Relaxed structures: Al4P3As

In strained Al4P3As, one As atom in 4 was replaced by C, Ge or Sn. All runs used one cell of 32 atoms, in which the atoms and the lattice normal to the strained plane relaxed.

Al4P3As (I-42m), under -0.5% of biaxial strain in the (001) plane, relaxed in r2SCAN (VASP):
{"group": "I-42m", "cell": {"a": 5.495, "c": 11.091}, "sites": [["Al", "8i", 0.2443, 0.2443, 0.6271], ["As", "2a", 0, 0, 0], ["P", "2b", 0, 0, 0.5], ["P", "4d", 0, 0.5, 0.25]]}

C substituting for As in Al4P3As (I-42m), under -0.5% of biaxial strain in the (001) plane, 1 in 4, relaxed in PBEsol (VASP):
{"group": "I-4m2", "cell": {"a": 7.771, "c": 21.605}, "sites": [["Al", "8i", 0, 0.2148, 0.0515], ["Al", "8i", 0, 0.2404, 0.8131], ["Al", "8i", 0, 0.2509, 0.3186], ["Al", "8i", 0, 0.2628, 0.564], ["As", "2b", 0, 0, 0.5], ["As", "2c", 0, 0.5, 0.25], ["As", "2d", 0, 0.5, 0.75], ["C", "2a", 0, 0, 0], ["P", "4e", 0, 0, 0.2553], ["P", "4f", 0, 0.5, 0.0035], ["P", "16j", 0.2407, 0.2441, 0.1215]]}

Ge substituting for As in Al4P3As (I-42m), under -0.5% of biaxial strain in the (001) plane, 1 in 4, spin-polarized, relaxed in PBEsol (VASP):
{"group": "I-4m2", "cell": {"a": 7.771, "c": 22.344}, "sites": [["Al", "8i", 0, 0.2418, 0.3124], ["Al", "8i", 0, 0.2456, 0.8141], ["Al", "8i", 0, 0.2553, 0.0657], ["Al", "8i", 0, 0.2556, 0.5633], ["As", "2b", 0, 0, 0.5], ["As", "2c", 0, 0.5, 0.25], ["As", "2d", 0, 0.5, 0.75], ["Ge", "2a", 0, 0, 0], ["P", "4e", 0, 0, 0.2483], ["P", "4f", 0, 0.5, 0.0002], ["P", "16j", 0.2478, 0.2481, 0.6257]]}

Sn substituting for As in Al4P3As (I-42m), under -0.5% of biaxial strain in the (001) plane, 1 in 4, spin-polarized, relaxed in PBEsol (VASP):
{"group": "I-4m2", "cell": {"a": 7.771, "c": 22.537}, "sites": [["Al", "8i", 0, 0.2386, 0.3106], ["Al", "8i", 0, 0.2471, 0.8146], ["Al", "8i", 0, 0.2544, 0.5632], ["Al", "8i", 0, 0.2678, 0.0697], ["As", "2b", 0, 0, 0.5], ["As", "2c", 0, 0.5, 0.25], ["As", "2d", 0, 0.5, 0.75], ["P", "4e", 0, 0, 0.246], ["P", "4f", 0, 0.5, 0.0001], ["P", "16j", 0.2444, 0.2454, 0.6268], ["Sn", "2a", 0, 0, 0]]}

Sn substituting for As in Al4P3As (I-42m), under -0.5% of biaxial strain in the (001) plane, 1 in 4, spin-polarized, relaxed in r2SCAN (VASP):
{"group": "I-4m2", "cell": {"a": 7.771, "c": 22.547}, "sites": [["Al", "8i", 0, 0.2391, 0.3106], ["Al", "8i", 0, 0.2471, 0.8144], ["Al", "8i", 0, 0.254, 0.5633], ["Al", "8i", 0, 0.2682, 0.0698], ["As", "2b", 0, 0, 0.5], ["As", "2c", 0, 0.5, 0.25], ["As", "2d", 0, 0.5, 0.75], ["P", "4e", 0, 0, 0.2463], ["P", "4f", 0, 0.5, 0], ["P", "16j", 0.2446, 0.2456, 0.6269], ["Sn", "2a", 0, 0, 0]]}
